Monoclinic SbGaBN3 from first principles

This crystal was derived from InAlBN3 (Cm; itself made from BN by substitution) by replacing Al by Ga, then replacing In by Sb.

How was it computed?
VASP relaxed the cell in PBEsol, with PBE PAW potentials (B, N, Ga_d, Sb), a 520 eV cutoff, Gaussian smearing of 0.1 eV.

Computing times, on virtual CPUs of a shared server
Method | k-points | One run
PBEsol (VASP) | 13×13×10 | 3 min on 8 CPUs
One run is the wall time to compute the 6-atom cell from scratch, at fixed geometry with those k-points, plus any analysis of its bands, orbitals and charges, which differs between methods.

A machine-learned potential finds that this structure, once disturbed, distorts and gains at least 191 meV per atom. The density of states is a broadened average over interpolated bands, and can be 20% or more from the value at the Fermi level itself.

Where are the atoms?
The crystal is monoclinic (Cm). Its primitive cell in extended XYZ format, in Å:
6
Lattice="5.5613 -1.4865 -0.0003 5.5613 1.4865 -0.0003 -2.0285 0 3.9497" pbc="T T T"
B 6.031 0 2.556
N 5.568 0 1.148
N 7.635 0 2.619
N -0.077 0 3.264
Ga 0.091 0 0.032
Sb 2.98 0 1.24

What does the calculation predict?
Property | PBEsol
Formation energy (eV/atom) | −0.074
Volume per atom (Å³) | 10.88
Density of states at E_F (states/eV per atom) | 0.19

It has no band gap in PBEsol, and the states at the Fermi level are mainly N p. The machine-learned potential MACE-MPA-0 has no result, as it relaxes the crystal to another structure.